Relaxed structures: Ga2AlBP4

In Ga2AlBP4, one P atom in 16 (next to 1 Al and 3 Ga) was replaced by Si, S or Se. All runs used one cell of 32 atoms, in which the atoms and the lattice relaxed.

Ga2AlBP4 (P3m1), relaxed in r2SCAN+rVV10:
{"group": "P3m1", "cell": {"a": 3.682, "c": 12.315}, "sites": [["Al", "1a", 0, 0, 0.2395], ["B", "1c", "2/3", "1/3", 0.0043], ["Ga", "1a", 0, 0, 0.7625], ["Ga", "1c", "2/3", "1/3", 0.502], ["P", "1a", 0, 0, 0.4305], ["P", "1a", 0, 0, 0.9536], ["P", "1c", "2/3", "1/3", 0.166], ["P", "1c", "2/3", "1/3", 0.6917]]}

Si substituting for P (next to 1 Al and 3 Ga) in Ga2AlBP4 (P3m1), 1 in 16, relaxed in r2SCAN:
{"group": "P3m1", "cell": {"a": 7.368, "c": 12.429}, "sites": [["Al", "1a", 0, 0, 0.2342], ["Al", "3d", 0.5007, 0.0014, 0.2393], ["B", "1b", "1/3", "2/3", 0.006], ["B", "3d", 0.3357, 0.1679, 0.0034], ["Ga", "1a", 0, 0, 0.763], ["Ga", "1b", "1/3", "2/3", 0.5005], ["Ga", "3d", 0.002, 0.501, 0.7642], ["Ga", "3d", 0.3323, 0.1662, 0.5059], ["P", "1a", 0, 0, 0.953], ["P", "1b", "1/3", "2/3", 0.1669], ["P", "1b", "1/3", "2/3", 0.6901], ["P", "3d", 0.0007, 0.5003, 0.9537], ["P", "3d", 0.3348, 0.1674, 0.1632], ["P", "3d", 0.3356, 0.1678, 0.6933], ["P", "3d", 0.5013, 0.0026, 0.4303], ["Si", "1a", 0, 0, 0.4265]]}

Si substituting for P (next to 1 Al and 3 Ga) in Ga2AlBP4 (P3m1), 1 in 16, relaxed in PBEsol:
{"group": "P3m1", "cell": {"a": 7.329, "c": 12.416}, "sites": [["Al", "1a", 0, 0, 0.2337], ["Al", "3d", 0.5008, 0.0016, 0.2395], ["B", "1b", "1/3", "2/3", 0.0054], ["B", "3d", 0.3356, 0.1678, 0.0024], ["Ga", "1a", 0, 0, 0.7639], ["Ga", "1b", "1/3", "2/3", 0.5004], ["Ga", "3d", 0.0026, 0.5013, 0.7652], ["Ga", "3d", 0.3318, 0.1659, 0.5067], ["P", "1a", 0, 0, 0.9538], ["P", "1b", "1/3", "2/3", 0.1659], ["P", "1b", "1/3", "2/3", 0.6897], ["P", "3d", 0.0009, 0.5004, 0.9544], ["P", "3d", 0.3351, 0.1675, 0.1617], ["P", "3d", 0.3358, 0.1679, 0.6937], ["P", "3d", 0.5016, 0.0033, 0.4303], ["Si", "1a", 0, 0, 0.4259]]}

Si substituting for P (next to 1 Al and 3 Ga) in Ga2AlBP4 (P3m1), 1 in 16, relaxed in r2SCAN+rVV10:
{"group": "P3m1", "cell": {"a": 7.347, "c": 12.412}, "sites": [["Al", "1a", 0, 0, 0.2342], ["Al", "3d", 0.5007, 0.0014, 0.2396], ["B", "1b", "1/3", "2/3", 0.0058], ["B", "3d", 0.3357, 0.1678, 0.0031], ["Ga", "1a", 0, 0, 0.7631], ["Ga", "1b", "1/3", "2/3", 0.5006], ["Ga", "3d", 0.0022, 0.5011, 0.7643], ["Ga", "3d", 0.3323, 0.1661, 0.5062], ["P", "1a", 0, 0, 0.9529], ["P", "1b", "1/3", "2/3", 0.1668], ["P", "1b", "1/3", "2/3", 0.6899], ["P", "3d", 0.0007, 0.5004, 0.9536], ["P", "3d", 0.3349, 0.1674, 0.1629], ["P", "3d", 0.3357, 0.1678, 0.6933], ["P", "3d", 0.5014, 0.0027, 0.4304], ["Si", "1a", 0, 0, 0.4265]]}

Si substituting for P (next to 1 Al and 3 Ga) in Ga2AlBP4 (P3m1), 1 in 16, relaxed in HSE06:
{"group": "P3m1", "cell": {"a": 7.356, "c": 12.457}, "sites": [["Al", "1a", 0, 0, 0.2329], ["Al", "3d", 0.5007, 0.0015, 0.2386], ["B", "1b", "1/3", "2/3", 0.006], ["B", "3d", 0.3356, 0.1678, 0.0033], ["Ga", "1a", 0, 0, 0.7638], ["Ga", "1b", "1/3", "2/3", 0.5005], ["Ga", "3d", 0.0022, 0.5011, 0.765], ["Ga", "3d", 0.3325, 0.1663, 0.5064], ["P", "1a", 0, 0, 0.9541], ["P", "1b", "1/3", "2/3", 0.1664], ["P", "1b", "1/3", "2/3", 0.6901], ["P", "3d", 0.0007, 0.5003, 0.9546], ["P", "3d", 0.3349, 0.1675, 0.1626], ["P", "3d", 0.3356, 0.1678, 0.6937], ["P", "3d", 0.5013, 0.0026, 0.4294], ["Si", "1a", 0, 0, 0.4249]]}

S substituting for P (next to 1 Al and 3 Ga) in Ga2AlBP4 (P3m1), 1 in 16, relaxed in r2SCAN:
{"group": "P3m1", "cell": {"a": 7.41, "c": 12.282}, "sites": [["Al", "1a", 0, 0, 0.2365], ["Al", "3d", 0.0006, 0.5003, 0.2356], ["B", "1b", "1/3", "2/3", 0.0023], ["B", "3d", 0.3294, 0.1647, 0.0031], ["Ga", "1a", 0, 0, 0.7637], ["Ga", "1b", "1/3", "2/3", 0.5042], ["Ga", "3d", 0.0009, 0.5004, 0.7647], ["Ga", "3d", 0.3473, 0.1737, 0.5039], ["P", "1a", 0, 0, 0.9549], ["P", "1b", "1/3", "2/3", 0.1648], ["P", "1b", "1/3", "2/3", 0.6933], ["P", "3d", 0.0021, 0.5011, 0.9557], ["P", "3d", 0.0034, 0.5017, 0.4282], ["P", "3d", 0.3324, 0.1662, 0.1663], ["P", "3d", 0.3336, 0.1668, 0.6928], ["S", "1a", 0, 0, 0.4296]]}

S substituting for P (next to 1 Al and 3 Ga) in Ga2AlBP4 (P3m1), 1 in 16, relaxed in PBEsol:
{"group": "P3m1", "cell": {"a": 7.372, "c": 12.27}, "sites": [["Al", "1a", 0, 0, 0.2361], ["Al", "3d", 0.0008, 0.5004, 0.2359], ["B", "1b", "1/3", "2/3", 0.0016], ["B", "3d", 0.332, 0.166, 0.0024], ["Ga", "1a", 0, 0, 0.7648], ["Ga", "1b", "1/3", "2/3", 0.5055], ["Ga", "3d", 0.3466, 0.1733, 0.504], ["Ga", "3d", 0.5, 0.0001, 0.7654], ["P", "1a", 0, 0, 0.9559], ["P", "1b", "1/3", "2/3", 0.1634], ["P", "1b", "1/3", "2/3", 0.6944], ["P", "3d", 0.0002, 0.5001, 0.9563], ["P", "3d", 0.0041, 0.5021, 0.428], ["P", "3d", 0.333, 0.1665, 0.1649], ["P", "3d", 0.3333, 0.1667, 0.6928], ["S", "1a", 0, 0, 0.4292]]}

S substituting for P (next to 1 Al and 3 Ga) in Ga2AlBP4 (P3m1), 1 in 16, relaxed in r2SCAN+rVV10:
{"group": "P3m1", "cell": {"a": 7.39, "c": 12.25}, "sites": [["Al", "1a", 0, 0, 0.2373], ["Al", "3d", 0.0006, 0.5003, 0.2353], ["B", "1b", "1/3", "2/3", 0.0017], ["B", "3d", 0.3276, 0.1638, 0.0026], ["Ga", "1a", 0, 0, 0.7637], ["Ga", "1b", "1/3", "2/3", 0.5043], ["Ga", "3d", 0.0012, 0.5006, 0.765], ["Ga", "3d", 0.3476, 0.1738, 0.5042], ["P", "1a", 0, 0, 0.9548], ["P", "1b", "1/3", "2/3", 0.1644], ["P", "1b", "1/3", "2/3", 0.6932], ["P", "3d", 0.0032, 0.5016, 0.9559], ["P", "3d", 0.0035, 0.5017, 0.428], ["P", "3d", 0.3319, 0.1659, 0.1662], ["P", "3d", 0.3338, 0.1669, 0.6929], ["S", "1a", 0, 0, 0.4305]]}

S substituting for P (next to 1 Al and 3 Ga) in Ga2AlBP4 (P3m1), 1 in 16, relaxed in HSE06:
{"group": "P3m1", "cell": {"a": 7.396, "c": 12.305}, "sites": [["Al", "1a", 0, 0, 0.236], ["Al", "3d", 0.0007, 0.5003, 0.2351], ["B", "1b", "1/3", "2/3", 0.0026], ["B", "3d", 0.3288, 0.1644, 0.0033], ["Ga", "1a", 0, 0, 0.7646], ["Ga", "1b", "1/3", "2/3", 0.5042], ["Ga", "3d", 0.0008, 0.5004, 0.7656], ["Ga", "3d", 0.3469, 0.1735, 0.5037], ["P", "1a", 0, 0, 0.9559], ["P", "1b", "1/3", "2/3", 0.1642], ["P", "1b", "1/3", "2/3", 0.6933], ["P", "3d", 0.0025, 0.5013, 0.9566], ["P", "3d", 0.0037, 0.5018, 0.4273], ["P", "3d", 0.3324, 0.1662, 0.1657], ["P", "3d", 0.3335, 0.1668, 0.6928], ["S", "1a", 0, 0, 0.4287]]}

Se substituting for P (next to 1 Al and 3 Ga) in Ga2AlBP4 (P3m1), 1 in 16, relaxed in r2SCAN:
{"group": "P3m1", "cell": {"a": 7.433, "c": 12.33}, "sites": [["Al", "1a", 0, 0, 0.2237], ["Al", "3d", 0.001, 0.5005, 0.2369], ["B", "1b", "1/3", "2/3", 0.0034], ["B", "3d", 0.3433, 0.1717, 0.0022], ["Ga", "1a", 0, 0, 0.7648], ["Ga", "1b", "1/3", "2/3", 0.5064], ["Ga", "3d", 0.3533, 0.1767, 0.5059], ["Ga", "3d", 0.5005, 0.0009, 0.7651], ["P", "1a", 0, 0, 0.9556], ["P", "1b", "1/3", "2/3", 0.1658], ["P", "1b", "1/3", "2/3", 0.6957], ["P", "3d", 0.0041, 0.5021, 0.4294], ["P", "3d", 0.3335, 0.1667, 0.6936], ["P", "3d", 0.3383, 0.1692, 0.1646], ["P", "3d", 0.5029, 0.0058, 0.9552], ["Se", "1a", 0, 0, 0.426]]}

Se substituting for P (next to 1 Al and 3 Ga) in Ga2AlBP4 (P3m1), 1 in 16, relaxed in PBEsol:
{"group": "P3m1", "cell": {"a": 7.398, "c": 12.309}, "sites": [["Al", "1a", 0, 0, 0.2235], ["Al", "3d", 0.0013, 0.5007, 0.2368], ["B", "1b", "1/3", "2/3", 0.0021], ["B", "3d", 0.3424, 0.1712, 0.0015], ["Ga", "1a", 0, 0, 0.7659], ["Ga", "1b", "1/3", "2/3", 0.5072], ["Ga", "3d", 0.3534, 0.1767, 0.5062], ["Ga", "3d", 0.5005, 0.001, 0.7659], ["P", "1a", 0, 0, 0.9569], ["P", "1b", "1/3", "2/3", 0.1641], ["P", "1b", "1/3", "2/3", 0.6961], ["P", "3d", 0.0047, 0.5024, 0.4291], ["P", "3d", 0.3334, 0.1667, 0.694], ["P", "3d", 0.3388, 0.1694, 0.1633], ["P", "3d", 0.5025, 0.005, 0.956], ["Se", "1a", 0, 0, 0.426]]}

Se substituting for P (next to 1 Al and 3 Ga) in Ga2AlBP4 (P3m1), 1 in 16, relaxed in r2SCAN+rVV10:
{"group": "P3m1", "cell": {"a": 7.411, "c": 12.31}, "sites": [["Al", "1a", 0, 0, 0.2242], ["Al", "3d", 0.0011, 0.5005, 0.2371], ["B", "1b", "1/3", "2/3", 0.0029], ["B", "3d", 0.3426, 0.1713, 0.0019], ["Ga", "1a", 0, 0, 0.7649], ["Ga", "1b", "1/3", "2/3", 0.5067], ["Ga", "3d", 0.3533, 0.1767, 0.5061], ["Ga", "3d", 0.5004, 0.0009, 0.7652], ["P", "1a", 0, 0, 0.9556], ["P", "1b", "1/3", "2/3", 0.1655], ["P", "1b", "1/3", "2/3", 0.6956], ["P", "3d", 0.0043, 0.5021, 0.4294], ["P", "3d", 0.3334, 0.1667, 0.6935], ["P", "3d", 0.3382, 0.1691, 0.1645], ["P", "3d", 0.5027, 0.0053, 0.9551], ["Se", "1a", 0, 0, 0.4262]]}

Se substituting for P (next to 1 Al and 3 Ga) in Ga2AlBP4 (P3m1), 1 in 16, relaxed in HSE06:
{"group": "P3m1", "cell": {"a": 7.415, "c": 12.354}, "sites": [["Al", "1a", 0, 0, 0.2267], ["Al", "3d", 0.0007, 0.5003, 0.2356], ["B", "1b", "1/3", "2/3", 0.0035], ["B", "3d", 0.3332, 0.1666, 0.0025], ["Ga", "1a", 0, 0, 0.7644], ["Ga", "1b", "1/3", "2/3", 0.5048], ["Ga", "3d", 0.0012, 0.5006, 0.7663], ["Ga", "3d", 0.3544, 0.1772, 0.5062], ["P", "1a", 0, 0, 0.9555], ["P", "1b", "1/3", "2/3", 0.1649], ["P", "1b", "1/3", "2/3", 0.6937], ["P", "3d", 0.0013, 0.5006, 0.9565], ["P", "3d", 0.0038, 0.5019, 0.4278], ["P", "3d", 0.3346, 0.1673, 0.6941], ["P", "3d", 0.336, 0.168, 0.164], ["Se", "1a", 0, 0, 0.4274]]}
